Relaxed structures: Ti6Pt7Al16

In Ti6Pt7Al16, one Al atom in 16 (13-fold site) was replaced by Si or Ga. All runs used one cell of 29 atoms, in which the atoms and the lattice relaxed.

Ti6Pt7Al16 (Fm-3m), relaxed in mBEEF (VASP):
{"group": "Fm-3m", "cell": {"a": 12.101}, "sites": [["Al", "32f", 0.1201, 0.1201, 0.1201], ["Al", "32f", 0.1607, 0.1607, 0.3393], ["Pt", "4a", 0, 0, 0], ["Pt", "24d", 0, 0.25, 0.25], ["Ti", "24e", 0, 0, 0.3257]]}

Ti6Pt7Al16 (Fm-3m), relaxed in HISS (our DFT code):
{"group": "Fm-3m", "cell": {"a": 12.103}, "sites": [["Al", "32f", 0.1201, 0.1201, 0.1201], ["Al", "32f", 0.1602, 0.1602, 0.3398], ["Pt", "4a", 0, 0, 0], ["Pt", "24d", 0, 0.25, 0.25], ["Ti", "24e", 0, 0, 0.3292]]}

Si substituting for Al (13-fold site) in Ti6Pt7Al16 (Fm-3m), 1 in 16, relaxed in r2SCAN (our DFT code):
{"group": "R3m", "cell": {"a": 8.586, "c": 21.021}, "sites": [["Al", "3a", 0, 0, 0.3374], ["Al", "3a", 0, 0, 0.661], ["Al", "3a", 0, 0, 0.8812], ["Al", "9b", 0.0137, 0.5069, 0.6269], ["Al", "9b", 0.0978, 0.5489, 0.8876], ["Al", "9b", 0.1717, 0.3435, 0.7062], ["Al", "9b", 0.2154, 0.4308, 0.4462], ["Pt", "3a", 0, 0, 0.0038], ["Pt", "9b", 0.167, 0.334, 0.3333], ["Pt", "9b", 0.1678, 0.3356, 0.8326], ["Si", "3a", 0, 0, 0.122], ["Ti", "9b", 0.104, 0.552, 0.2238], ["Ti", "9b", 0.2178, 0.4356, 0.1082]]}

Si substituting for Al (13-fold site) in Ti6Pt7Al16 (Fm-3m), 1 in 16, relaxed in PBEsol (our DFT code):
{"group": "R3m", "cell": {"a": 8.566, "c": 20.983}, "sites": [["Al", "3a", 0, 0, 0.1187], ["Al", "3a", 0, 0, 0.3406], ["Al", "3a", 0, 0, 0.6611], ["Al", "9b", 0.0098, 0.5049, 0.627], ["Al", "9b", 0.0935, 0.5468, 0.8866], ["Al", "9b", 0.1736, 0.3471, 0.7065], ["Al", "9b", 0.2136, 0.4272, 0.4462], ["Pt", "3a", 0, 0, 0.9958], ["Pt", "9b", 0.0006, 0.5003, 0], ["Pt", "9b", 0.0018, 0.5009, 0.5006], ["Si", "3a", 0, 0, 0.8778], ["Ti", "9b", 0.1004, 0.5502, 0.2255], ["Ti", "9b", 0.2184, 0.4369, 0.1095]]}

Si substituting for Al (13-fold site) in Ti6Pt7Al16 (Fm-3m), 1 in 16, relaxed in r2SCAN+SOC (our DFT code):
{"group": "R3m", "cell": {"a": 8.578, "c": 20.996}, "sites": [["Al", "3a", 0, 0, 0.3374], ["Al", "3a", 0, 0, 0.6611], ["Al", "3a", 0, 0, 0.8812], ["Al", "9b", 0.0139, 0.5069, 0.6269], ["Al", "9b", 0.0979, 0.5489, 0.8876], ["Al", "9b", 0.1719, 0.3437, 0.7061], ["Al", "9b", 0.2155, 0.431, 0.4462], ["Pt", "3a", 0, 0, 0.0037], ["Pt", "9b", 0.167, 0.3339, 0.3334], ["Pt", "9b", 0.168, 0.3361, 0.8325], ["Si", "3a", 0, 0, 0.1218], ["Ti", "9b", 0.1037, 0.5519, 0.224], ["Ti", "9b", 0.2178, 0.4355, 0.1083]]}

Si substituting for Al (13-fold site) in Ti6Pt7Al16 (Fm-3m), 1 in 16, relaxed in mBEEF (VASP):
{"group": "R3m", "cell": {"a": 8.542, "c": 20.934}, "sites": [["Al", "3a", 0, 0, 0.1186], ["Al", "3a", 0, 0, 0.3396], ["Al", "3a", 0, 0, 0.6614], ["Al", "9b", 0.0104, 0.5052, 0.627], ["Al", "9b", 0.096, 0.548, 0.8869], ["Al", "9b", 0.1737, 0.3474, 0.7065], ["Al", "9b", 0.2146, 0.4292, 0.4459], ["Pt", "3a", 0, 0, 0.9956], ["Pt", "9b", 0.0006, 0.5003, 0], ["Pt", "9b", 0.0028, 0.5014, 0.5007], ["Si", "3a", 0, 0, 0.8778], ["Ti", "9b", 0.0981, 0.549, 0.2259], ["Ti", "9b", 0.2182, 0.4364, 0.1094]]}

Si substituting for Al (13-fold site) in Ti6Pt7Al16 (Fm-3m), 1 in 16, relaxed in HSE06 (our DFT code):
{"group": "R3m", "cell": {"a": 8.571, "c": 21.013}, "sites": [["Al", "3a", 0, 0, 0.1187], ["Al", "3a", 0, 0, 0.3401], ["Al", "3a", 0, 0, 0.6616], ["Al", "9b", 0.0102, 0.5051, 0.6271], ["Al", "9b", 0.0945, 0.5472, 0.8868], ["Al", "9b", 0.1736, 0.3471, 0.7066], ["Al", "9b", 0.2144, 0.4288, 0.4459], ["Pt", "3a", 0, 0, 0.9963], ["Pt", "9b", 0.0007, 0.5004, 0.9999], ["Pt", "9b", 0.0029, 0.5015, 0.501], ["Si", "3a", 0, 0, 0.8785], ["Ti", "9b", 0.1051, 0.5526, 0.2243], ["Ti", "9b", 0.22, 0.44, 0.1101]]}

Si substituting for Al (13-fold site) in Ti6Pt7Al16 (Fm-3m), 1 in 16, relaxed in HISS (our DFT code):
{"group": "R3m", "cell": {"a": 8.542, "c": 20.934}, "sites": [["Al", "3a", 0, 0, 0.1187], ["Al", "3a", 0, 0, 0.3396], ["Al", "3a", 0, 0, 0.6617], ["Al", "9b", 0.0105, 0.5053, 0.6271], ["Al", "9b", 0.0957, 0.5478, 0.8869], ["Al", "9b", 0.1735, 0.347, 0.7065], ["Al", "9b", 0.2143, 0.4287, 0.4459], ["Pt", "3a", 0, 0, 0.9963], ["Pt", "9b", 0.0006, 0.5003, 0.9999], ["Pt", "9b", 0.0038, 0.5019, 0.5011], ["Si", "3a", 0, 0, 0.8786], ["Ti", "9b", 0.1059, 0.5529, 0.2241], ["Ti", "9b", 0.2202, 0.4404, 0.1102]]}

Ga substituting for Al (13-fold site) in Ti6Pt7Al16 (Fm-3m), 1 in 16, relaxed in r2SCAN (our DFT code):
{"group": "R3m", "cell": {"a": 8.601, "c": 21.069}, "sites": [["Al", "3a", 0, 0, 0.1201], ["Al", "3a", 0, 0, 0.3393], ["Al", "3a", 0, 0, 0.6619], ["Al", "9b", 0.0124, 0.5062, 0.6267], ["Al", "9b", 0.0952, 0.5476, 0.8871], ["Al", "9b", 0.1731, 0.3463, 0.7066], ["Al", "9b", 0.2158, 0.4316, 0.4462], ["Ga", "3a", 0, 0, 0.8799], ["Pt", "3a", 0, 0, 0.001], ["Pt", "9b", 0.0004, 0.5002, 0.9999], ["Pt", "9b", 0.1687, 0.3373, 0.8326], ["Ti", "9b", 0.1035, 0.5517, 0.2243], ["Ti", "9b", 0.2182, 0.4365, 0.1091]]}

Ga substituting for Al (13-fold site) in Ti6Pt7Al16 (Fm-3m), 1 in 16, relaxed in PBEsol (our DFT code):
{"group": "R3m", "cell": {"a": 8.581, "c": 21.025}, "sites": [["Al", "3a", 0, 0, 0.1202], ["Al", "3a", 0, 0, 0.3405], ["Al", "3a", 0, 0, 0.6603], ["Al", "9b", 0.0124, 0.5062, 0.6266], ["Al", "9b", 0.0919, 0.5459, 0.8867], ["Al", "9b", 0.1729, 0.3459, 0.7067], ["Al", "9b", 0.2138, 0.4275, 0.4468], ["Ga", "3a", 0, 0, 0.8797], ["Pt", "3a", 0, 0, 0.0011], ["Pt", "9b", 0.0003, 0.5001, 0], ["Pt", "9b", 0.1686, 0.3371, 0.8326], ["Ti", "9b", 0.1029, 0.5514, 0.2244], ["Ti", "9b", 0.2179, 0.4358, 0.109]]}

Ga substituting for Al (13-fold site) in Ti6Pt7Al16 (Fm-3m), 1 in 16, relaxed in r2SCAN+SOC (our DFT code):
{"group": "R3m", "cell": {"a": 8.592, "c": 21.05}, "sites": [["Al", "3a", 0, 0, 0.12], ["Al", "3a", 0, 0, 0.3393], ["Al", "3a", 0, 0, 0.662], ["Al", "9b", 0.0127, 0.5064, 0.6268], ["Al", "9b", 0.0952, 0.5476, 0.8871], ["Al", "9b", 0.1733, 0.3466, 0.7066], ["Al", "9b", 0.216, 0.432, 0.4462], ["Ga", "3a", 0, 0, 0.8801], ["Pt", "3a", 0, 0, 0.001], ["Pt", "9b", 0.0005, 0.5003, 0.9999], ["Pt", "9b", 0.1686, 0.3372, 0.8327], ["Ti", "9b", 0.1035, 0.5517, 0.2242], ["Ti", "9b", 0.2182, 0.4365, 0.1091]]}

Ga substituting for Al (13-fold site) in Ti6Pt7Al16 (Fm-3m), 1 in 16, relaxed in mBEEF (VASP):
{"group": "R3m", "cell": {"a": 8.56, "c": 20.968}, "sites": [["Al", "3a", 0, 0, 0.3386], ["Al", "3a", 0, 0, 0.6603], ["Al", "3a", 0, 0, 0.8805], ["Al", "9b", 0.0135, 0.5068, 0.6267], ["Al", "9b", 0.0957, 0.5479, 0.8868], ["Al", "9b", 0.1732, 0.3464, 0.7068], ["Al", "9b", 0.2142, 0.4284, 0.4462], ["Ga", "3a", 0, 0, 0.1217], ["Pt", "3a", 0, 0, 0], ["Pt", "9b", 0.0043, 0.5022, 0.501], ["Pt", "9b", 0.1668, 0.3336, 0.3332], ["Ti", "9b", 0.1021, 0.551, 0.2241], ["Ti", "9b", 0.2172, 0.4344, 0.1081]]}

Ga substituting for Al (13-fold site) in Ti6Pt7Al16 (Fm-3m), 1 in 16, relaxed in HSE06 (our DFT code):
{"group": "R3m", "cell": {"a": 8.592, "c": 21.057}, "sites": [["Al", "3a", 0, 0, 0.1202], ["Al", "3a", 0, 0, 0.3403], ["Al", "3a", 0, 0, 0.6607], ["Al", "9b", 0.0126, 0.5063, 0.6267], ["Al", "9b", 0.0926, 0.5463, 0.8868], ["Al", "9b", 0.1731, 0.3463, 0.7067], ["Al", "9b", 0.2143, 0.4285, 0.4465], ["Ga", "3a", 0, 0, 0.8801], ["Pt", "3a", 0, 0, 0.0013], ["Pt", "9b", 0.0003, 0.5001, 0.9999], ["Pt", "9b", 0.1685, 0.337, 0.8327], ["Ti", "9b", 0.1065, 0.5533, 0.2234], ["Ti", "9b", 0.2194, 0.4389, 0.1098]]}

Ga substituting for Al (13-fold site) in Ti6Pt7Al16 (Fm-3m), 1 in 16, relaxed in HISS (our DFT code):
{"group": "R3m", "cell": {"a": 8.562, "c": 20.977}, "sites": [["Al", "3a", 0, 0, 0.1198], ["Al", "3a", 0, 0, 0.3401], ["Al", "3a", 0, 0, 0.6609], ["Al", "9b", 0.0125, 0.5063, 0.6267], ["Al", "9b", 0.0933, 0.5467, 0.8869], ["Al", "9b", 0.1733, 0.3466, 0.7066], ["Al", "9b", 0.2145, 0.4289, 0.4465], ["Ga", "3a", 0, 0, 0.8798], ["Pt", "3a", 0, 0, 0.0006], ["Pt", "9b", 0.0004, 0.5002, 0.9999], ["Pt", "9b", 0.1685, 0.3369, 0.8327], ["Ti", "9b", 0.1063, 0.5531, 0.2236], ["Ti", "9b", 0.2198, 0.4396, 0.11]]}
